Relaxed structures: Ge6SSe4Te

In Ge6SSe4Te, one Te atom in 4 was replaced by As, I or Bi. All runs used one cell of 48 atoms, in which the atoms and the lattice relaxed.

Ge6SSe4Te (P1), relaxed in PBEsol:
48
Lattice="-2.2799 7.8718 6.4247 2.2941 7.8756 -6.4243 -8.2861 -1.976 -6.5227" pbc="T T T"
Ge -3.77 5.893 -9.853
Se -2.389 7.878 -8.092
Se -5.771 1.965 -8.041
Se -5.768 5.902 -8.041
Se -5.764 9.839 -8.04
Ge -1.467 5.903 -6.561
Ge -1.464 9.84 -6.561
Ge -4.933 3.936 -6.461
Ge -4.929 7.873 -6.461
Ge -4.926 11.81 -6.461
S -6.889 -0.002 -4.869
S -6.885 3.934 -4.868
S -6.882 7.871 -4.868
S -6.878 11.808 -4.868
Se -3.458 1.962 -4.802
Se -3.454 5.899 -4.802
Te 0.055 7.879 -4.819
Se -3.451 9.836 -4.802
Ge -6.061 1.954 -3.428
Ge -6.057 5.891 -3.428
Ge -6.054 9.828 -3.428
Ge -2.56 3.931 -3.256
Ge -2.557 7.868 -3.256
Ge -2.553 11.805 -3.256
Ge 1.085 5.909 -3.139
Ge 1.089 9.846 -3.139
Se -4.68 3.939 -1.667
Se -4.676 7.876 -1.667
Se -4.673 11.813 -1.667
Se -0.996 1.966 -1.552
Se -8.055 5.9 -1.616
Se -0.993 5.902 -1.552
Se -0.989 9.839 -1.551
Se -0.986 13.776 -1.551
Ge 0.011 3.929 -0.078
Ge -3.754 5.901 -0.137
Ge 0.014 7.866 -0.078
Ge -3.751 9.838 -0.137
Ge 0.018 11.803 -0.078
Ge -7.216 7.871 -0.037
Te -2.236 3.941 1.606
Se -5.741 5.897 1.622
Te -2.232 7.877 1.606
Te -2.229 11.814 1.606
Ge -4.844 7.866 3.168
Ge -1.202 5.907 3.285
Ge -1.198 9.844 3.285
Ge -2.273 7.864 6.347

Ge6SSe4Te (P1), relaxed in HSE06:
48
Lattice="-2.2941 7.8851 6.4055 2.2848 7.8818 -6.4048 -8.9284 -1.9657 -6.7297" pbc="T T T"
Ge -4.274 5.921 -9.963
Se -6.257 1.972 -8.187
Se -6.259 5.913 -8.187
Se -6.262 9.855 -8.187
Se -2.659 7.879 -8.146
Ge -5.437 3.946 -6.625
Ge -1.766 5.915 -6.638
Ge -5.439 7.887 -6.625
Ge -1.768 9.856 -6.638
Ge -5.441 11.829 -6.625
S -7.322 -0.001 -4.993
S -7.324 3.94 -4.993
S -7.326 7.882 -4.993
S -7.329 11.824 -4.993
Se -3.699 1.971 -4.89
Se -3.702 5.913 -4.89
Se -3.704 9.855 -4.89
Te -0.034 7.88 -4.827
Ge -6.561 1.981 -3.558
Ge -6.563 5.923 -3.558
Ge -6.566 9.864 -3.558
Ge -2.855 3.947 -3.365
Ge -2.857 7.889 -3.365
Ge -2.86 11.831 -3.365
Ge 1.003 5.913 -3.173
Ge 1.001 9.855 -3.173
Se -8.549 5.915 -1.782
Se -4.947 3.939 -1.741
Se -4.949 7.881 -1.741
Se -4.951 11.823 -1.741
Se -1.002 1.97 -1.562
Se -1.004 5.912 -1.562
Se -1.007 9.853 -1.562
Se -1.009 13.795 -1.562
Ge -4.055 5.916 -0.233
Ge -7.728 7.889 -0.22
Ge -4.057 9.858 -0.233
Ge -0.074 3.949 -0.098
Ge -0.077 7.891 -0.098
Ge -0.079 11.832 -0.098
Se -5.991 5.914 1.515
Te -2.321 3.94 1.578
Te -2.324 7.882 1.579
Te -2.326 11.823 1.579
Ge -5.147 7.891 3.04
Ge -1.286 5.915 3.232
Ge -1.288 9.856 3.232
Ge -2.366 7.892 6.307

As substituting for Te in Ge6SSe4Te (P1), 1 in 4, relaxed in PBEsol:
48
Lattice="-2.2699 7.8103 6.4144 2.2814 7.8138 -6.4146 -8.1911 -1.9594 -6.4941" pbc="T T T"
Ge -3.697 5.844 -9.827
Se -2.365 7.815 -8.061
Se -5.712 1.974 -8.029
Se -5.704 5.857 -8.016
Se -5.714 9.742 -8.027
Ge -1.369 5.947 -6.461
Ge -1.362 9.671 -6.461
Ge -4.854 11.694 -6.46
Ge -4.853 3.915 -6.446
Ge -4.856 7.806 -6.434
Ge 2.127 7.81 -6.348
S -6.834 0.001 -4.861
S -6.826 11.717 -4.85
Se -3.418 1.945 -4.793
S -6.832 3.896 -4.842
Se -3.405 5.852 -4.786
S -6.826 7.817 -4.832
As 0.014 7.816 -4.825
Se -3.404 9.765 -4.79
Ge -5.996 1.934 -3.41
Ge -5.985 5.845 -3.354
Ge -5.976 9.767 -3.39
Ge 1.012 6.01 -3.279
Ge -2.401 7.807 -3.317
Ge 1.014 9.62 -3.278
Ge -2.517 3.884 -3.221
Ge -2.509 11.735 -3.223
Se -4.602 7.813 -1.693
Se -4.631 3.878 -1.636
Se -7.999 5.852 -1.591
Se -0.999 5.876 -1.563
Se -0.996 9.744 -1.561
Se -4.622 11.754 -1.635
Se -1.004 1.957 -1.535
Se -0.996 13.661 -1.534
Ge -3.694 5.849 -0.164
Ge -3.689 9.769 -0.16
Ge 0.028 3.921 -0.077
Ge 0.026 7.805 -0.066
Ge 0.033 11.688 -0.079
Ge -7.125 7.829 -0.049
Te -2.216 3.913 1.607
Se -5.69 5.855 1.622
Te -2.217 7.814 1.621
Te -2.213 11.716 1.607
Ge -4.788 7.802 3.173
Ge -1.176 5.86 3.31
Ge -1.174 9.766 3.307

As substituting for Te in Ge6SSe4Te (P1), 1 in 4, relaxed in HSE06 (doubtful: it relaxed to a cell whose proportions differ from the given one's by over 8%):
48
Lattice="-2.2592 7.773 6.342 2.2471 7.7811 -6.3561 -8.9973 -1.9319 -6.7418" pbc="T T T"
Ge -4.337 5.845 -9.951
Se -6.327 1.967 -8.179
Se -6.347 5.843 -8.181
Se -6.358 9.705 -8.19
Se -2.719 7.777 -8.091
Ge -5.501 11.656 -6.659
Ge -5.491 3.908 -6.638
Ge -5.498 7.779 -6.641
Ge -1.743 5.898 -6.549
Ge -1.737 9.665 -6.548
Ge 1.992 7.79 -6.314
S -7.369 0.014 -5.014
S -7.385 3.885 -4.994
S -7.384 7.783 -4.988
S -7.385 11.664 -5.023
Se -3.752 1.944 -4.883
Se -3.715 5.842 -4.872
Se -3.712 9.728 -4.882
As -0.14 7.785 -4.821
Ge -6.59 1.948 -3.586
Ge -6.588 5.836 -3.551
Ge -6.583 9.73 -3.583
Ge -2.745 7.791 -3.427
Ge -2.869 11.686 -3.361
Ge -2.872 3.889 -3.349
Ge 0.887 6.008 -3.312
Ge 0.871 9.576 -3.306
Se -8.605 5.825 -1.828
Se -4.939 7.789 -1.782
Se -4.947 3.875 -1.733
Se -4.955 11.692 -1.741
Se -1.037 5.856 -1.586
Se -1.05 9.7 -1.583
Se -1.04 1.953 -1.537
Se -1.054 13.603 -1.54
Ge -4.046 5.848 -0.283
Ge -7.734 7.792 -0.304
Ge -4.053 9.729 -0.288
Ge -0.068 3.915 -0.125
Ge -0.08 7.782 -0.115
Ge -0.079 11.653 -0.122
Se -5.999 5.835 1.464
Te -2.32 3.887 1.551
Te -2.316 7.772 1.581
Te -2.324 11.666 1.557
Ge -5.139 7.781 2.976
Ge -1.278 5.824 3.23
Ge -1.273 9.727 3.223

I substituting for Te in Ge6SSe4Te (P1), 1 in 4, relaxed in PBEsol:
48
Lattice="-2.2952 7.8881 6.4218 2.2918 7.878 -6.4107 -8.3672 -1.9736 -6.5363" pbc="T T T"
Ge -3.833 5.906 -9.836
Ge -7.21 3.818 -9.543
Ge -7.221 8 -9.548
Se -5.85 1.973 -8.06
Se -5.848 5.916 -8.051
Se -2.453 7.886 -8.116
Se -5.848 9.838 -8.055
Ge -1.536 5.867 -6.626
Ge -4.995 3.949 -6.462
Ge -4.986 7.876 -6.463
Ge -4.999 11.834 -6.4
S -6.959 0.005 -4.873
S -6.954 3.964 -4.89
S -6.945 7.873 -4.886
S -6.954 11.821 -4.862
Se -3.502 1.974 -4.816
Se -3.511 5.901 -4.793
I 0.043 7.885 -4.792
Se -3.506 9.845 -4.799
Ge -6.113 1.97 -3.451
Ge -6.109 5.909 -3.499
Ge -6.111 9.826 -3.452
Ge -2.595 3.938 -3.25
Ge -2.594 11.798 -3.261
Ge -2.651 7.868 -3.184
Se -4.76 3.948 -1.68
Se -4.771 7.896 -1.662
Se -4.755 11.83 -1.683
Se -0.98 1.952 -1.552
Se -8.148 5.912 -1.603
Se -0.978 5.892 -1.533
Se -0.989 9.879 -1.536
Se -0.984 13.807 -1.549
Ge -10.512 5.902 -0.274
Ge -3.83 2.019 -0.206
Ge 0.008 3.909 -0.056
Ge -3.807 5.912 -0.143
Ge 0.009 7.876 -0.069
Ge -3.807 9.857 -0.139
Ge -0.004 11.85 -0.053
Ge -7.301 7.858 0.009
Te -2.273 3.941 1.599
Se -5.81 5.912 1.587
Te -2.272 7.891 1.581
Te -2.271 11.845 1.615
Ge -1.219 5.922 3.249
Ge -4.9 7.893 3.153
Ge -1.223 9.857 3.265

I substituting for Te in Ge6SSe4Te (P1), 1 in 4, relaxed in HSE06:
48
Lattice="-2.2865 7.8821 6.4091 2.3056 7.8974 -6.4212 -8.9846 -1.9776 -6.7486" pbc="T T T"
Ge -4.274 5.921 -9.973
Ge -7.881 3.803 -9.801
Se -6.343 1.998 -8.251
Se -6.328 9.83 -8.26
Se -6.289 5.918 -8.218
Se -2.706 7.893 -8.203
Ge -5.457 3.954 -6.664
Ge -1.838 5.891 -6.716
Ge -5.449 7.878 -6.674
Ge -5.485 11.838 -6.625
S -7.337 0.001 -4.986
S -7.332 3.979 -5.036
S -7.323 7.86 -5.044
S -7.318 11.813 -5.004
Se -3.734 1.974 -4.9
Se -3.785 5.914 -4.888
Se -3.739 9.871 -4.896
I -0.045 7.888 -4.815
Ge -6.561 5.913 -3.677
Ge -6.579 1.977 -3.586
Ge -6.57 9.844 -3.607
Ge -2.888 3.947 -3.371
Ge -2.877 11.832 -3.394
Ge -2.933 7.898 -3.322
Ge 1.098 9.995 -3.063
Se -5.005 3.931 -1.757
Se -5.003 11.83 -1.773
Se -8.672 5.907 -1.739
Se -5.007 7.893 -1.737
Se -0.927 1.952 -1.563
Se -0.915 13.836 -1.568
Se -0.932 5.881 -1.529
Se -0.938 9.902 -1.539
Ge -11.126 5.908 -0.53
Ge -4.115 1.999 -0.287
Ge -4.098 5.91 -0.253
Ge -7.798 7.87 -0.203
Ge -4.086 9.853 -0.246
Ge -0.041 3.91 -0.066
Ge -0.037 7.892 -0.079
Ge -0.035 11.872 -0.073
Se -6.048 5.909 1.479
Te -2.347 7.884 1.537
Te -2.34 3.926 1.584
Te -2.326 11.847 1.58
Ge -5.182 7.881 3.029
Ge -1.278 5.918 3.184
Ge -1.27 9.853 3.176

Bi substituting for Te in Ge6SSe4Te (P1), 1 in 4, relaxed in PBEsol:
48
Lattice="-2.2843 7.8524 6.4354 2.308 7.8613 -6.4378 -8.2547 -1.9767 -6.5106" pbc="T T T"
Ge -3.734 5.877 -9.856
Se -2.381 7.865 -8.101
Se -5.746 1.956 -8.031
Se -5.735 5.883 -8.033
Se -5.726 9.822 -8.035
Ge -8.212 9.783 -6.57
Ge -4.898 3.924 -6.453
Ge -1.46 5.909 -6.539
Ge -1.457 9.793 -6.537
Ge -4.881 11.772 -6.466
Ge -4.905 7.852 -6.447
S -6.853 -0.001 -4.863
S -6.857 3.918 -4.868
S -6.861 7.864 -4.872
Bi 0.036 7.868 -4.859
S -6.839 11.784 -4.874
Se -3.433 1.95 -4.794
Se -3.442 5.88 -4.809
Se -3.443 9.822 -4.801
Ge -6.032 1.93 -3.42
Ge -6.029 5.853 -3.379
Ge -6.024 9.824 -3.406
Ge -2.523 7.843 -3.284
Ge -2.535 3.912 -3.24
Ge 1.067 5.907 -3.158
Ge 1.08 9.817 -3.156
Ge -2.529 11.787 -3.242
Se -4.676 3.961 -1.69
Se -4.677 7.856 -1.666
Se -4.667 11.766 -1.685
Se -0.972 1.971 -1.566
Se -8.018 5.885 -1.608
Se -0.951 13.738 -1.566
Se -0.992 5.888 -1.544
Se -0.984 9.824 -1.541
Ge 0.02 3.925 -0.067
Ge -3.738 5.891 -0.14
Ge 0.03 7.854 -0.064
Ge -3.734 9.809 -0.14
Ge -7.169 7.858 -0.035
Te -2.231 3.943 1.614
Se -5.725 5.885 1.638
Te -2.227 7.861 1.613
Te -2.22 11.777 1.606
Ge -4.822 7.838 3.197
Ge -1.189 5.893 3.296
Ge -1.181 9.822 3.291
Ge -2.289 7.837 6.367

Bi substituting for Te in Ge6SSe4Te (P1), 1 in 4, relaxed in HSE06 (doubtful: it relaxed to a cell whose proportions differ from the given one's by over 8%):
48
Lattice="-2.2738 7.8217 6.3753 2.2686 7.8087 -6.3612 -9.1027 -1.9566 -6.7793" pbc="T T T"
Ge -4.404 5.858 -9.971
Se -6.407 1.958 -8.205
Se -6.424 5.856 -8.194
Se -6.41 9.773 -8.185
Se -2.753 7.813 -8.115
Ge -5.577 3.902 -6.661
Ge -5.551 11.726 -6.662
Ge -1.826 5.888 -6.603
Ge -5.585 7.813 -6.646
Ge -1.848 9.745 -6.609
S -7.435 -0.006 -5.03
S -7.456 3.883 -5.023
S -7.458 7.819 -5.015
S -7.434 11.743 -5.015
Se -3.777 1.947 -4.887
Se -3.77 5.861 -4.897
Se -3.794 9.767 -4.894
Bi -0.137 7.816 -4.838
Ge -6.674 1.946 -3.605
Ge -6.665 5.865 -3.583
Ge -6.664 9.798 -3.579
Ge -2.911 3.905 -3.369
Ge -2.894 7.811 -3.411
Ge -2.937 11.716 -3.356
Ge 0.947 5.866 -3.185
Ge 0.974 9.75 -3.181
Se -5.033 3.925 -1.777
Se -8.658 5.869 -1.848
Se -5.062 7.804 -1.759
Se -5.043 11.695 -1.769
Se -1.015 1.954 -1.565
Se -1.004 13.662 -1.553
Se -1.007 5.852 -1.534
Se -0.992 9.777 -1.531
Ge -4.132 5.864 -0.273
Ge -7.815 7.823 -0.305
Ge -4.131 9.757 -0.278
Ge -0.108 -0.005 -0.095
Ge -0.075 3.905 -0.085
Ge -0.053 7.818 -0.082
Ge -0.062 11.716 -0.076
Se -6.065 5.867 1.488
Te -2.334 3.917 1.573
Te -2.337 7.815 1.576
Te -2.342 11.711 1.577
Ge -5.181 7.818 3.004
Ge -1.287 5.86 3.204
Ge -1.301 9.77 3.209
